Relaxed structures: SiO2

Biaxial strain was applied to SiO2 in the (100) plane. Positive strain is tensile. The atoms and the rest of the lattice relaxed, so that the only stress is the imposed one.

SiO2 (P41212), -1% biaxial strain in the (100) plane, relaxed in PBEsol (VASP):
{"group": "P2_12_12_1", "cell": {"a": 4.996, "b": 5.044, "c": 6.967}, "sites": [["O", "4a", 0.01, 0.6008, 0.1967], ["O", "4a", 0.1396, 0.7377, 0.557], ["Si", "4a", 0.0524, 0.298, 0.1254]]}

SiO2 (P41212), +1% biaxial strain in the (100) plane, relaxed in PBEsol (VASP):
{"group": "P2_12_12_1", "cell": {"a": 5.052, "b": 5.097, "c": 7.107}, "sites": [["O", "4a", 0.0075, 0.5862, 0.7044], ["O", "4a", 0.1539, 0.7408, 0.0497], ["Si", "4a", 0.0452, 0.2907, 0.6253]]}

SiO2 (P41212), +2% biaxial strain in the (100) plane, relaxed in PBEsol (VASP):
{"group": "P2_12_12_1", "cell": {"a": 5.059, "b": 5.148, "c": 7.178}, "sites": [["O", "4a", 0.0065, 0.5728, 0.7113], ["O", "4a", 0.1575, 0.7429, 0.0477], ["Si", "4a", 0.0432, 0.2842, 0.6256]]}

SiO2 (P41212), +2% biaxial strain in the (100) plane, other dimensions held, relaxed in PBEsol (VASP):
{"group": "P2_12_12_1", "cell": {"a": 5.047, "b": 5.148, "c": 7.178}, "sites": [["O", "4a", 0.0057, 0.5722, 0.7114], ["O", "4a", 0.1552, 0.7419, 0.0486], ["Si", "4a", 0.0443, 0.2839, 0.6257]]}
